Relaxed structures: ZrTiAu6

In ZrTiAu6, one Zr atom in 4 was replaced by Na, Nb or Hf. All runs used one cell of 32 atoms, in which the atoms and the lattice relaxed.

ZrTiAu6 (C2/m), relaxed in HSE06:
{"group": "C2/m", "cell": {"a": 8.66, "b": 4.338, "c": 8.658, "beta": 120.0}, "sites": [["Au", "4i", 0.1187, 0.5, 0.8658], ["Au", "4i", 0.1306, 0, 0.3828], ["Au", "4i", 0.2472, 0, 0.7522], ["Ti", "2d", 0, 0.5, 0.5], ["Zr", "2a", 0, 0, 0]]}

Na substituting for Zr in ZrTiAu6 (C2/m), 1 in 4, relaxed in r2SCAN:
{"group": "C2/m", "cell": {"a": 17.071, "b": 8.594, "c": 8.796, "beta": 118.98}, "sites": [["Au", "4i", 0.0642, 0.5, 0.7497], ["Au", "4i", 0.0702, 0, 0.7544], ["Au", "4i", 0.1241, 0.5, 0.5011], ["Au", "4i", 0.1244, 0, 0.4873], ["Au", "4i", 0.1903, 0.5, 0.2557], ["Au", "4i", 0.1933, 0, 0.2491], ["Au", "8j", 0.0674, 0.2525, 0.253], ["Au", "8j", 0.1258, 0.2522, 0.9955], ["Au", "8j", 0.1909, 0.2462, 0.7507], ["Na", "2a", 0, 0, 0], ["Ti", "4f", 0.25, 0.25, 0.5], ["Ti", "4i", 0.2448, 0.5, 0.997], ["Zr", "2b", 0, 0.5, 0], ["Zr", "4h", 0, 0.2454, 0.5]]}

Na substituting for Zr in ZrTiAu6 (C2/m), 1 in 4, relaxed in PBEsol:
{"group": "C2/m", "cell": {"a": 16.855, "b": 8.473, "c": 8.772, "beta": 118.66}, "sites": [["Au", "4i", 0.0645, 0.5, 0.7498], ["Au", "4i", 0.0688, 0, 0.7537], ["Au", "4i", 0.1246, 0.5, 0.5], ["Au", "4i", 0.1252, 0, 0.4905], ["Au", "4i", 0.19, 0.5, 0.2543], ["Au", "4i", 0.1926, 0, 0.2497], ["Au", "8j", 0.0668, 0.2519, 0.2529], ["Au", "8j", 0.1262, 0.2522, 0.9962], ["Au", "8j", 0.1905, 0.2472, 0.7506], ["Na", "2a", 0, 0, 0], ["Ti", "4f", 0.25, 0.25, 0.5], ["Ti", "4i", 0.2458, 0.5, 0.998], ["Zr", "2b", 0, 0.5, 0], ["Zr", "4h", 0, 0.2459, 0.5]]}

Na substituting for Zr in ZrTiAu6 (C2/m), 1 in 4, relaxed in HSE06:
{"group": "C2/m", "cell": {"a": 17.113, "b": 8.607, "c": 8.763, "beta": 119.18}, "sites": [["Au", "4i", 0.0636, 0.5, 0.7497], ["Au", "4i", 0.0709, 0, 0.756], ["Au", "4i", 0.1236, 0.5, 0.5019], ["Au", "4i", 0.1237, 0, 0.4885], ["Au", "4i", 0.1901, 0.5, 0.2568], ["Au", "4i", 0.1937, 0, 0.2505], ["Au", "8j", 0.0674, 0.2525, 0.2538], ["Au", "8j", 0.1257, 0.2533, 0.996], ["Au", "8j", 0.191, 0.2461, 0.7511], ["Na", "2a", 0, 0, 0], ["Ti", "4f", 0.25, 0.25, 0.5], ["Ti", "4i", 0.2441, 0.5, 0.9961], ["Zr", "2b", 0, 0.5, 0], ["Zr", "4h", 0, 0.245, 0.5]]}

Nb substituting for Zr in ZrTiAu6 (C2/m), 1 in 4, relaxed in r2SCAN:
{"group": "C2/m", "cell": {"a": 17.295, "b": 8.666, "c": 8.649, "beta": 119.97}, "sites": [["Au", "4i", 0.0608, 0, 0.3706], ["Au", "4i", 0.0709, 0.5, 0.3863], ["Au", "4i", 0.1234, 0.5, 0.7616], ["Au", "4i", 0.1266, 0, 0.7435], ["Au", "4i", 0.1889, 0, 0.1227], ["Au", "4i", 0.1907, 0.5, 0.1355], ["Au", "8j", 0.0669, 0.2434, 0.8818], ["Au", "8j", 0.1232, 0.2469, 0.2519], ["Au", "8j", 0.1919, 0.2564, 0.6307], ["Nb", "2a", 0, 0, 0], ["Ti", "4e", 0.25, 0.25, 0], ["Ti", "4i", 0.2454, 0, 0.4987], ["Zr", "2b", 0, 0.5, 0], ["Zr", "4h", 0, 0.2524, 0.5]]}

Nb substituting for Zr in ZrTiAu6 (C2/m), 1 in 4, relaxed in PBEsol:
{"group": "C2/m", "cell": {"a": 17.125, "b": 8.573, "c": 8.603, "beta": 119.86}, "sites": [["Au", "4i", 0.0615, 0, 0.7515], ["Au", "4i", 0.0699, 0.5, 0.7547], ["Au", "4i", 0.1239, 0.5, 0.4873], ["Au", "4i", 0.1263, 0, 0.5077], ["Au", "4i", 0.1887, 0, 0.2541], ["Au", "4i", 0.1907, 0.5, 0.247], ["Au", "8j", 0.0664, 0.244, 0.2516], ["Au", "8j", 0.1236, 0.2474, 0.9953], ["Au", "8j", 0.1915, 0.2554, 0.7527], ["Nb", "2a", 0, 0, 0], ["Ti", "4f", 0.25, 0.25, 0.5], ["Ti", "4i", 0.2463, 0, 0.9936], ["Zr", "2b", 0, 0.5, 0], ["Zr", "4h", 0, 0.2518, 0.5]]}

Hf substituting for Zr in ZrTiAu6 (C2/m), 1 in 4, relaxed in r2SCAN:
{"group": "C2/m", "cell": {"a": 17.189, "b": 8.627, "c": 8.737, "beta": 119.45}, "sites": [["Au", "4i", 0.0658, 0, 0.7533], ["Au", "4i", 0.0671, 0.5, 0.7523], ["Au", "4i", 0.1248, 0.5, 0.4939], ["Au", "4i", 0.1252, 0, 0.4981], ["Au", "4i", 0.1902, 0, 0.2508], ["Au", "4i", 0.1908, 0.5, 0.2507], ["Au", "8j", 0.0665, 0.248, 0.2515], ["Au", "8j", 0.1246, 0.2496, 0.9952], ["Au", "8j", 0.1912, 0.2507, 0.7516], ["Hf", "2a", 0, 0, 0], ["Ti", "4f", 0.25, 0.25, 0.5], ["Ti", "4i", 0.2499, 0, 0.9991], ["Zr", "2b", 0, 0.5, 0], ["Zr", "4h", 0, 0.2505, 0.5]]}

Hf substituting for Zr in ZrTiAu6 (C2/m), 1 in 4, relaxed in PBEsol:
{"group": "C2/m", "cell": {"a": 17.03, "b": 8.542, "c": 8.681, "beta": 119.38}, "sites": [["Au", "4i", 0.0657, 0, 0.753], ["Au", "4i", 0.0666, 0.5, 0.7521], ["Au", "4i", 0.125, 0.5, 0.4948], ["Au", "4i", 0.1253, 0, 0.4978], ["Au", "4i", 0.1902, 0, 0.2508], ["Au", "4i", 0.1906, 0.5, 0.2509], ["Au", "8j", 0.0663, 0.2485, 0.2515], ["Au", "8j", 0.1248, 0.2498, 0.9957], ["Au", "8j", 0.1909, 0.2505, 0.7515], ["Hf", "2a", 0, 0, 0], ["Ti", "4f", 0.25, 0.25, 0.5], ["Ti", "4i", 0.25, 0.5, 0.0007], ["Zr", "2b", 0, 0.5, 0], ["Zr", "4h", 0, 0.2503, 0.5]]}

Hf substituting for Zr in ZrTiAu6 (C2/m), 1 in 4, relaxed in HSE06:
{"group": "C2/m", "cell": {"a": 17.313, "b": 8.652, "c": 8.671, "beta": 119.97}, "sites": [["Au", "4i", 0.0663, 0, 0.7536], ["Au", "4i", 0.0671, 0.5, 0.753], ["Au", "4i", 0.1239, 0.5, 0.4945], ["Au", "4i", 0.1243, 0, 0.4973], ["Au", "4i", 0.191, 0, 0.2519], ["Au", "4i", 0.1911, 0.5, 0.2521], ["Au", "8j", 0.0668, 0.2487, 0.2525], ["Au", "8j", 0.124, 0.2498, 0.9954], ["Au", "8j", 0.1914, 0.2504, 0.7525], ["Hf", "2a", 0, 0, 0], ["Ti", "4f", 0.25, 0.25, 0.5], ["Ti", "4i", 0.2499, 0.5, 0.0008], ["Zr", "2b", 0, 0.5, 0], ["Zr", "4h", 0, 0.2505, 0.5]]}
